Relaxed structures: BaLaFeO4

In BaLaFeO4, every Fe atom was replaced by Mn, Co, Ni or Ru. Each began in the structure of BaLaFeO4, and the atoms and the lattice relaxed within its symmetry.

BaLaFeO4 (I4mm), spin-polarized, relaxed in PBEsol (doubtful):
{"group": "I4mm", "cell": {"a": 3.766, "c": 13.677}, "sites": [["Ba", "2a", 0, 0, 0], ["Fe", "2a", 0, 0, 0.3438], ["La", "2a", 0, 0, 0.712], ["O", "2a", 0, 0, 0.1927], ["O", "2a", 0, 0, 0.546], ["O", "4b", 0, 0.5, 0.3445]]}

BaLaFeO4 (I4mm), spin-polarized, relaxed in HSE06:
{"group": "I4mm", "cell": {"a": 3.934, "c": 13.255}, "sites": [["Ba", "2a", 0, 0, 0.999], ["Fe", "2a", 0, 0, 0.3421], ["La", "2a", 0, 0, 0.7142], ["O", "2a", 0, 0, 0.1946], ["O", "2a", 0, 0, 0.5437], ["O", "4b", 0, 0.5, 0.3449]]}

BaLaMnO4 (I4mm), spin-polarized, relaxed in r2SCAN:
{"group": "I4mm", "cell": {"a": 3.905, "c": 13.187}, "sites": [["Ba", "2a", 0, 0, 0.9994], ["La", "2a", 0, 0, 0.7139], ["Mn", "2a", 0, 0, 0.35], ["O", "2a", 0, 0, 0.195], ["O", "2a", 0, 0, 0.536], ["O", "4b", 0, 0.5, 0.3446]]}

BaLaMnO4 (I4mm), spin-polarized, relaxed in HSE06:
{"group": "I4mm", "cell": {"a": 3.811, "c": 13.888}, "sites": [["Ba", "2a", 0, 0, 0.0018], ["La", "2a", 0, 0, 0.7106], ["Mn", "2a", 0, 0, 0.3438], ["O", "2a", 0, 0, 0.192], ["O", "2a", 0, 0, 0.5472], ["O", "4b", 0, 0.5, 0.344]]}

BaLaCoO4 (I4mm), spin-polarized, relaxed in HSE06 (doubtful):
{"group": "I4mm", "cell": {"a": 3.861, "c": 13.05}, "sites": [["Ba", "2a", 0, 0, 0.9988], ["Co", "2a", 0, 0, 0.3519], ["La", "2a", 0, 0, 0.7152], ["O", "2a", 0, 0, 0.1966], ["O", "2a", 0, 0, 0.5342], ["O", "4b", 0, 0.5, 0.3434]]}

BaLaNiO4 (I4mm), relaxed in PBEsol:
{"group": "I4mm", "cell": {"a": 3.887, "c": 12.386}, "sites": [["Ba", "2a", 0, 0, 0.9973], ["La", "2a", 0, 0, 0.7184], ["Ni", "2a", 0, 0, 0.3568], ["O", "2a", 0, 0, 0.2016], ["O", "2a", 0, 0, 0.5217], ["O", "4b", 0, 0.5, 0.3438]]}

BaLaNiO4 (I4mm), relaxed in HSE06:
{"group": "I4mm", "cell": {"a": 3.927, "c": 12.358}, "sites": [["Ba", "2a", 0, 0, 0.9975], ["La", "2a", 0, 0, 0.7195], ["Ni", "2a", 0, 0, 0.3549], ["O", "2a", 0, 0, 0.2034], ["O", "2a", 0, 0, 0.5198], ["O", "4b", 0, 0.5, 0.3441]]}

BaLaRuO4 (I4mm), spin-polarized, relaxed in PBEsol:
{"group": "I4mm", "cell": {"a": 3.949, "c": 12.663}, "sites": [["Ba", "2a", 0, 0, 0.9993], ["La", "2a", 0, 0, 0.7157], ["O", "2a", 0, 0, 0.1962], ["O", "2a", 0, 0, 0.5309], ["O", "4b", 0, 0.5, 0.3413], ["Ru", "2a", 0, 0, 0.3585]]}

BaLaRuO4 (I4mm), spin-polarized, relaxed in HSE06:
{"group": "I4mm", "cell": {"a": 3.971, "c": 12.815}, "sites": [["Ba", "2a", 0, 0, 0], ["La", "2a", 0, 0, 0.7148], ["O", "2a", 0, 0, 0.1965], ["O", "2a", 0, 0, 0.5326], ["O", "4b", 0, 0.5, 0.341], ["Ru", "2a", 0, 0, 0.3574]]}
